Relaxed structures: Sr2PtAl

One point defect at a time was put into Sr2PtAl: Al vacancy; Pt vacancy; Sr interstitial. The perfect cell has 28 atoms. Its lattice was held, and the atoms relaxed.

A neutral Al vacancy in Sr2PtAl (R3m), 28-atom cell, relaxed in r2SCAN:
{"group": "R3", "cell": {"a": 11.469, "c": 25.124}, "sites": [["Al", "9b", 0.0433, 0.2334, 0.9921], ["Al", "9b", 0.1484, 0.7106, 0.3247], ["Pt", "3a", 0, 0, 0.9929], ["Pt", "9b", 0.0457, 0.2384, 0.6576], ["Pt", "9b", 0.123, 0.7171, 0.9917], ["Sr", "3a", 0, 0, 0.5676], ["Sr", "3a", 0, 0, 0.7473], ["Sr", "9b", 0.0456, 0.227, 0.2446], ["Sr", "9b", 0.0462, 0.227, 0.4051], ["Sr", "9b", 0.142, 0.7148, 0.7465], ["Sr", "9b", 0.1427, 0.7155, 0.5711]]}

A neutral Al vacancy in Sr2PtAl (R3m), 28-atom cell, relaxed in PBEsol:
{"group": "R3", "cell": {"a": 11.452, "c": 24.286}, "sites": [["Al", "9b", 0.0447, 0.8139, 0.7703], ["Al", "9b", 0.1427, 0.4325, 0.1034], ["Pt", "3a", 0, 0, 0.4363], ["Pt", "9b", 0.0502, 0.7928, 0.1037], ["Pt", "9b", 0.1412, 0.4286, 0.4374], ["Sr", "3a", 0, 0, 0.6815], ["Sr", "3a", 0, 0, 0.8601], ["Sr", "9b", 0.0471, 0.8085, 0.3488], ["Sr", "9b", 0.0482, 0.8085, 0.5243], ["Sr", "9b", 0.1528, 0.4405, 0.8515], ["Sr", "9b", 0.1529, 0.4409, 0.6893]]}

A neutral Pt vacancy in Sr2PtAl (R3m), 28-atom cell, relaxed in r2SCAN:
{"group": "R3", "cell": {"a": 11.469, "c": 25.124}, "sites": [["Al", "3a", 0, 0, 0.4672], ["Al", "9b", 0.0523, 0.2528, 0.1345], ["Al", "9b", 0.1444, 0.7156, 0.4682], ["Pt", "9b", 0.0484, 0.2372, 0.8019], ["Pt", "9b", 0.1412, 0.7106, 0.1336], ["Sr", "3a", 0, 0, 0.7146], ["Sr", "3a", 0, 0, 0.8893], ["Sr", "9b", 0.0497, 0.2362, 0.5565], ["Sr", "9b", 0.0501, 0.2377, 0.3785], ["Sr", "9b", 0.1415, 0.716, 0.7152], ["Sr", "9b", 0.1419, 0.7161, 0.8873]]}

A neutral Pt vacancy in Sr2PtAl (R3m), 28-atom cell, relaxed in PBEsol:
{"group": "R3", "cell": {"a": 11.452, "c": 24.286}, "sites": [["Al", "3a", 0, 0, 0.8186], ["Al", "9b", 0.0496, 0.812, 0.4842], ["Al", "9b", 0.1389, 0.4215, 0.8178], ["Pt", "9b", 0.0452, 0.8075, 0.8187], ["Pt", "9b", 0.1437, 0.4276, 0.1506], ["Sr", "3a", 0, 0, 0.3964], ["Sr", "3a", 0, 0, 0.5715], ["Sr", "9b", 0.0495, 0.8072, 0.064], ["Sr", "9b", 0.0496, 0.807, 0.2381], ["Sr", "9b", 0.1438, 0.4293, 0.5729], ["Sr", "9b", 0.1448, 0.4307, 0.3968]]}

A neutral Sr interstitial in Sr2PtAl (R3m), 28-atom cell, relaxed in r2SCAN:
{"group": "R3", "cell": {"a": 11.469, "c": 25.124}, "sites": [["Al", "3a", 0, 0, 0.6026], ["Al", "9b", 0.045, 0.2262, 0.2838], ["Al", "9b", 0.1559, 0.7251, 0.6073], ["Pt", "3a", 0, 0, 0.307], ["Pt", "9b", 0.0589, 0.2443, 0.9417], ["Pt", "9b", 0.1395, 0.711, 0.2758], ["Sr", "3a", 0, 0, 0.0297], ["Sr", "3a", 0, 0, 0.4304], ["Sr", "3a", 0, 0, 0.8514], ["Sr", "9b", 0.035, 0.2526, 0.5274], ["Sr", "9b", 0.0374, 0.2327, 0.6954], ["Sr", "9b", 0.1077, 0.7187, 0.0291], ["Sr", "9b", 0.1331, 0.7084, 0.858]]}

A neutral Sr interstitial in Sr2PtAl (R3m), 28-atom cell, relaxed in PBEsol:
{"group": "R3", "cell": {"a": 11.452, "c": 24.286}, "sites": [["Al", "3a", 0, 0, 0.5448], ["Al", "9b", 0.0582, 0.821, 0.203], ["Al", "9b", 0.152, 0.44, 0.5242], ["Pt", "3a", 0, 0, 0.8336], ["Pt", "9b", 0.0454, 0.807, 0.5347], ["Pt", "9b", 0.148, 0.4228, 0.8674], ["Sr", "3a", 0, 0, 0.1141], ["Sr", "3a", 0, 0, 0.2913], ["Sr", "3a", 0, 0, 0.7091], ["Sr", "9b", 0.0417, 0.802, 0.9508], ["Sr", "9b", 0.0521, 0.7744, 0.7791], ["Sr", "9b", 0.1101, 0.41, 0.2834], ["Sr", "9b", 0.1427, 0.4362, 0.1151]]}
